Relaxed structures: Sr3LaSi8

In Sr3LaSi8, one Si atom in 16 (site 1 of 2) was replaced by Ga, Ge or As. All runs used one cell of 24 atoms, in which the atoms and the lattice relaxed.

Sr3LaSi8 (R32), relaxed in r2SCAN:
{"group": "R32", "cell": {"a": 9.219, "c": 11.31}, "sites": [["La", "3b", 0, 0, 0.5], ["Si", "6c", 0, 0, 0.2075], ["Si", "18f", 0.0505, 0.6032, 0.9013], ["Sr", "9d", 0, 0.2478, 0]]}

Ga substituting for Si (site 1 of 2) in Sr3LaSi8 (R32), 1 in 16, relaxed in r2SCAN:
{"group": "R3", "cell": {"a": 9.249, "c": 22.6}, "sites": [["Ga", "3a", 0, 0, 0.0977], ["La", "3a", 0, 0, 0.2485], ["La", "3a", 0, 0, 0.754], ["Si", "3a", 0, 0, 0.3955], ["Si", "3a", 0, 0, 0.6037], ["Si", "3a", 0, 0, 0.8979], ["Si", "9b", 0.0496, 0.4498, 0.05], ["Si", "9b", 0.0529, 0.4488, 0.5498], ["Si", "9b", 0.1124, 0.3801, 0.7844], ["Si", "9b", 0.1138, 0.3836, 0.2842], ["Sr", "9b", 0.0844, 0.6668, 0.6664], ["Sr", "9b", 0.0871, 0.6701, 0.1662]]}

Ga substituting for Si (site 1 of 2) in Sr3LaSi8 (R32), 1 in 16, relaxed in PBE:
{"group": "R3", "cell": {"a": 9.273, "c": 22.665}, "sites": [["Ga", "3a", 0, 0, 0.0973], ["La", "3a", 0, 0, 0.2491], ["La", "3a", 0, 0, 0.7546], ["Si", "3a", 0, 0, 0.3958], ["Si", "3a", 0, 0, 0.6033], ["Si", "3a", 0, 0, 0.8985], ["Si", "9b", 0.0488, 0.4505, 0.0501], ["Si", "9b", 0.0525, 0.4495, 0.5499], ["Si", "9b", 0.1124, 0.3787, 0.7843], ["Si", "9b", 0.1145, 0.383, 0.2839], ["Sr", "9b", 0.0843, 0.6677, 0.6662], ["Sr", "9b", 0.0873, 0.6706, 0.1661]]}

Ge substituting for Si (site 1 of 2) in Sr3LaSi8 (R32), 1 in 16, relaxed in r2SCAN:
{"group": "R3", "cell": {"a": 9.244, "c": 22.634}, "sites": [["Ge", "3a", 0, 0, 0.1045], ["La", "3a", 0, 0, 0.2513], ["La", "3a", 0, 0, 0.7479], ["Si", "3a", 0, 0, 0.3956], ["Si", "3a", 0, 0, 0.6018], ["Si", "3a", 0, 0, 0.8976], ["Si", "9b", 0.0512, 0.4491, 0.0488], ["Si", "9b", 0.0521, 0.4474, 0.5503], ["Si", "9b", 0.1072, 0.3761, 0.7847], ["Si", "9b", 0.1166, 0.3848, 0.2838], ["Sr", "9b", 0.0008, 0.751, 0.4993], ["Sr", "9b", 0.0873, 0.6688, 0.6669]]}

Ge substituting for Si (site 1 of 2) in Sr3LaSi8 (R32), 1 in 16, relaxed in PBE:
{"group": "R3", "cell": {"a": 9.263, "c": 22.723}, "sites": [["Ge", "3a", 0, 0, 0.8954], ["La", "3a", 0, 0, 0.2537], ["La", "3a", 0, 0, 0.7468], ["Si", "3a", 0, 0, 0.1027], ["Si", "3a", 0, 0, 0.3991], ["Si", "3a", 0, 0, 0.6032], ["Si", "9b", 0.0409, 0.4396, 0.5488], ["Si", "9b", 0.0509, 0.4515, 0.0497], ["Si", "9b", 0.1137, 0.3845, 0.7827], ["Si", "9b", 0.1175, 0.3842, 0.2845], ["Sr", "9b", 0.0031, 0.7551, 0], ["Sr", "9b", 0.0832, 0.6673, 0.1674]]}

As substituting for Si (site 1 of 2) in Sr3LaSi8 (R32), 1 in 16, relaxed in r2SCAN:
{"group": "R3", "cell": {"a": 9.283, "c": 22.589}, "sites": [["As", "3a", 0, 0, 0.1128], ["La", "3a", 0, 0, 0.2563], ["La", "3a", 0, 0, 0.7406], ["Si", "3a", 0, 0, 0.3979], ["Si", "3a", 0, 0, 0.598], ["Si", "3a", 0, 0, 0.8984], ["Si", "9b", 0.0528, 0.4438, 0.5508], ["Si", "9b", 0.0531, 0.4569, 0.0471], ["Si", "9b", 0.0939, 0.3648, 0.7837], ["Si", "9b", 0.1227, 0.3868, 0.283], ["Sr", "9b", 0.0028, 0.7468, 0.4992], ["Sr", "9b", 0.092, 0.6687, 0.6682]]}

As substituting for Si (site 1 of 2) in Sr3LaSi8 (R32), 1 in 16, relaxed in PBE:
{"group": "R3", "cell": {"a": 9.294, "c": 22.692}, "sites": [["As", "3a", 0, 0, 0.1137], ["La", "3a", 0, 0, 0.2582], ["La", "3a", 0, 0, 0.7386], ["Si", "3a", 0, 0, 0.3992], ["Si", "3a", 0, 0, 0.5967], ["Si", "3a", 0, 0, 0.8983], ["Si", "9b", 0.0515, 0.4435, 0.5511], ["Si", "9b", 0.0528, 0.458, 0.047], ["Si", "9b", 0.0937, 0.3638, 0.7837], ["Si", "9b", 0.1246, 0.3864, 0.2827], ["Sr", "9b", 0.0036, 0.746, 0.4991], ["Sr", "9b", 0.0928, 0.6694, 0.6682]]}
